Relaxed structures: SnGeF8

A uniaxial stress strained SnGeF8 along [010]. Positive strain is tensile. Indices refer to the conventional cell of the ordered crystal (C2/m). On the tetragonal axes of the simpler crystal in which Ge and Sn aren't told apart, [010] is of the type <100>. The atoms and the rest of the lattice relaxed, so that the only stress is the imposed one.

SnGeF8 (C2/m), unstable to distortion according to a learned potential, relaxed in PBE+D3(BJ) (Quantum ESPRESSO):
{"group": "C2/m", "cell": {"a": 9.236, "b": 4.008, "c": 7.945, "beta": 115.07}, "sites": [["F", "2b", 0, 0.5, 0], ["F", "2d", 0, 0.5, 0.5], ["F", "4i", 0.0027, 0, 0.7637], ["F", "4i", 0.2038, 0, 0.102], ["F", "4i", 0.2263, 0, 0.6122], ["Ge", "2a", 0, 0, 0], ["Sn", "2c", 0, 0, 0.5]]}

SnGeF8 (C2/m), -1% uniaxial strain along [010], relaxed in PBE+D3(BJ) (Quantum ESPRESSO):
{"group": "C2/m", "cell": {"a": 9.24, "b": 3.968, "c": 7.95, "beta": 115.05}, "sites": [["F", "2b", 0, 0.5, 0], ["F", "2d", 0, 0.5, 0.5], ["F", "4i", 0.0026, 0, 0.7635], ["F", "4i", 0.2037, 0, 0.1017], ["F", "4i", 0.2263, 0, 0.6124], ["Ge", "2a", 0, 0, 0], ["Sn", "2c", 0, 0, 0.5]]}

SnGeF8 (C2/m), +1% uniaxial strain along [010], relaxed in PBE+D3(BJ) (Quantum ESPRESSO):
{"group": "C2/m", "cell": {"a": 9.233, "b": 4.048, "c": 7.941, "beta": 115.09}, "sites": [["F", "2b", 0, 0.5, 0], ["F", "2d", 0, 0.5, 0.5], ["F", "4i", 0.0029, 0, 0.7638], ["F", "4i", 0.2038, 0, 0.1022], ["F", "4i", 0.2263, 0, 0.612], ["Ge", "2a", 0, 0, 0], ["Sn", "2c", 0, 0, 0.5]]}

SnGeF8 (C2/m), +2% uniaxial strain along [010], relaxed in PBE+D3(BJ) (Quantum ESPRESSO):
{"group": "C2/m", "cell": {"a": 9.226, "b": 4.088, "c": 7.938, "beta": 115.11}, "sites": [["F", "2b", 0, 0.5, 0], ["F", "2d", 0, 0.5, 0.5], ["F", "4i", 0.0031, 0, 0.764], ["F", "4i", 0.2039, 0, 0.1026], ["F", "4i", 0.2264, 0, 0.6118], ["Ge", "2a", 0, 0, 0], ["Sn", "2c", 0, 0, 0.5]]}

SnGeF8 (C2/m), +2% uniaxial strain along [010], other dimensions held, relaxed in PBE+D3(BJ) (Quantum ESPRESSO):
{"group": "C2/m", "cell": {"a": 9.235, "b": 4.088, "c": 7.945, "beta": 115.07}, "sites": [["F", "2b", 0, 0.5, 0], ["F", "2d", 0, 0.5, 0.5], ["F", "4i", 0.0029, 0, 0.7639], ["F", "4i", 0.2036, 0, 0.1022], ["F", "4i", 0.2261, 0, 0.6117], ["Ge", "2a", 0, 0, 0], ["Sn", "2c", 0, 0, 0.5]]}
